Relaxed structures: Ba2TiNbO6

In Ba2TiNbO6, one O atom in 18 (next to 2 Ti) was replaced by N, F or P. All runs used one cell of 30 atoms, in which the atoms and the lattice relaxed.

Ba2TiNbO6 (Cmmm), relaxed in r2SCAN:
{"group": "Cmmm", "cell": {"a": 8.093, "b": 8.097, "c": 4.056}, "sites": [["Ba", "4f", 0.25, 0.25, 0.5], ["Nb", "2a", 0, 0, 0], ["O", "2c", 0, 0.5, 0.5], ["O", "2d", 0, 0, 0.5], ["O", "4g", 0.2499, 0, 0], ["O", "4i", 0, 0.25, 0], ["Ti", "2b", 0, 0.5, 0]]}

Ba2TiNbO6 (Cmmm), relaxed in PBEsol:
{"group": "Cmmm", "cell": {"a": 8.04, "b": 8.045, "c": 4.03}, "sites": [["Ba", "4f", 0.25, 0.25, 0.5], ["Nb", "2a", 0, 0, 0], ["O", "2c", 0, 0.5, 0.5], ["O", "2d", 0, 0, 0.5], ["O", "4g", 0.2496, 0.5, 0], ["O", "4i", 0, 0.2504, 0], ["Ti", "2b", 0, 0.5, 0]]}

N substituting for O (next to 2 Ti) in Ba2TiNbO6 (Cmmm), 1 in 18, relaxed in r2SCAN:
{"group": "C2/m", "cell": {"a": 11.491, "b": 8.102, "c": 9.068, "beta": 108.1}, "sites": [["Ba", "4f", 0.25, 0.25, 0.5], ["Ba", "8j", 0.0852, 0.2538, 0.8314], ["N", "2a", 0, 0, 0], ["Nb", "2c", 0, 0, 0.5], ["Nb", "4i", 0.1667, 0.5, 0.1664], ["O", "2b", 0, 0.5, 0], ["O", "4h", 0, 0.2478, 0.5], ["O", "4i", 0.0831, 0, 0.3348], ["O", "4i", 0.0841, 0.5, 0.3318], ["O", "4i", 0.1604, 0.5, 0.6594], ["O", "4i", 0.1665, 0, 0.6666], ["O", "4i", 0.2492, 0.5, 0.001], ["O", "8j", 0.1666, 0.2517, 0.1669], ["Ti", "2d", 0, 0.5, 0.5], ["Ti", "4i", 0.1554, 0, 0.1569]]}

N substituting for O (next to 2 Ti) in Ba2TiNbO6 (Cmmm), 1 in 18, relaxed in PBEsol:
{"group": "C2/m", "cell": {"a": 11.413, "b": 8.049, "c": 9.008, "beta": 108.11}, "sites": [["Ba", "4f", 0.25, 0.25, 0.5], ["Ba", "8j", 0.0847, 0.2529, 0.8319], ["N", "2a", 0, 0, 0], ["Nb", "2c", 0, 0, 0.5], ["Nb", "4i", 0.1668, 0.5, 0.1664], ["O", "2b", 0, 0.5, 0], ["O", "4h", 0, 0.2486, 0.5], ["O", "4i", 0.0835, 0, 0.3349], ["O", "4i", 0.0839, 0.5, 0.3324], ["O", "4i", 0.1615, 0.5, 0.6605], ["O", "4i", 0.1664, 0, 0.6667], ["O", "4i", 0.2491, 0.5, 0.0004], ["O", "8j", 0.1669, 0.2513, 0.1671], ["Ti", "2d", 0, 0.5, 0.5], ["Ti", "4i", 0.157, 0, 0.1581]]}

F substituting for O (next to 2 Ti) in Ba2TiNbO6 (Cmmm), 1 in 18, relaxed in r2SCAN:
{"group": "C2/m", "cell": {"a": 11.514, "b": 8.086, "c": 9.069, "beta": 107.8}, "sites": [["Ba", "4f", 0.25, 0.25, 0.5], ["Ba", "8j", 0.0821, 0.2501, 0.832], ["F", "2a", 0, 0, 0], ["Nb", "2c", 0, 0, 0.5], ["Nb", "4i", 0.1667, 0.5, 0.1669], ["O", "2b", 0, 0.5, 0], ["O", "4h", 0, 0.2512, 0.5], ["O", "4i", 0.0833, 0.5, 0.3335], ["O", "4i", 0.0846, 0, 0.3321], ["O", "4i", 0.1657, 0.5, 0.6669], ["O", "4i", 0.1664, 0, 0.6675], ["O", "4i", 0.2493, 0, 0.0029], ["O", "8j", 0.1673, 0.2474, 0.1666], ["Ti", "2d", 0, 0.5, 0.5], ["Ti", "4i", 0.1816, 0, 0.18]]}

F substituting for O (next to 2 Ti) in Ba2TiNbO6 (Cmmm), 1 in 18, relaxed in PBEsol:
{"group": "C2/m", "cell": {"a": 11.436, "b": 8.034, "c": 9.01, "beta": 107.83}, "sites": [["Ba", "4f", 0.25, 0.25, 0.5], ["Ba", "8j", 0.0823, 0.2506, 0.8316], ["F", "2a", 0, 0, 0], ["Nb", "2c", 0, 0, 0.5], ["Nb", "4i", 0.1667, 0.5, 0.1668], ["O", "2b", 0, 0.5, 0], ["O", "4h", 0, 0.2515, 0.5], ["O", "4i", 0.0831, 0.5, 0.3338], ["O", "4i", 0.0846, 0, 0.3317], ["O", "4i", 0.1655, 0.5, 0.6667], ["O", "4i", 0.1665, 0, 0.6674], ["O", "4i", 0.2492, 0, 0.0029], ["O", "8j", 0.1672, 0.247, 0.1666], ["Ti", "2d", 0, 0.5, 0.5], ["Ti", "4i", 0.181, 0, 0.1798]]}

P substituting for O (next to 2 Ti) in Ba2TiNbO6 (Cmmm), 1 in 18, relaxed in r2SCAN:
{"group": "C2/m", "cell": {"a": 11.664, "b": 8.138, "c": 9.156, "beta": 106.83}, "sites": [["Ba", "4f", 0.25, 0.25, 0.5], ["Ba", "8j", 0.0821, 0.2598, 0.8251], ["Nb", "2c", 0, 0, 0.5], ["Nb", "4i", 0.1702, 0.5, 0.165], ["O", "2b", 0, 0.5, 0], ["O", "4h", 0, 0.2489, 0.5], ["O", "4i", 0.0844, 0.5, 0.3325], ["O", "4i", 0.0949, 0, 0.3492], ["O", "4i", 0.1584, 0.5, 0.6546], ["O", "4i", 0.1608, 0, 0.6722], ["O", "4i", 0.2371, 0.5, 0.9903], ["O", "8j", 0.1786, 0.2545, 0.1791], ["P", "2a", 0, 0, 0], ["Ti", "2d", 0, 0.5, 0.5], ["Ti", "4i", 0.1804, 0, 0.1839]]}

P substituting for O (next to 2 Ti) in Ba2TiNbO6 (Cmmm), 1 in 18, relaxed in PBEsol:
{"group": "C2/m", "cell": {"a": 11.583, "b": 8.082, "c": 9.091, "beta": 106.81}, "sites": [["Ba", "4f", 0.25, 0.25, 0.5], ["Ba", "8j", 0.082, 0.2595, 0.8252], ["Nb", "2c", 0, 0, 0.5], ["Nb", "4i", 0.17, 0.5, 0.1649], ["O", "2b", 0, 0.5, 0], ["O", "4h", 0, 0.2496, 0.5], ["O", "4i", 0.0843, 0.5, 0.3326], ["O", "4i", 0.0953, 0, 0.3488], ["O", "4i", 0.1587, 0.5, 0.6546], ["O", "4i", 0.1608, 0, 0.6728], ["O", "4i", 0.2373, 0.5, 0.9892], ["O", "8j", 0.1786, 0.2536, 0.1789], ["P", "2a", 0, 0, 0], ["Ti", "2d", 0, 0.5, 0.5], ["Ti", "4i", 0.1815, 0, 0.1844]]}
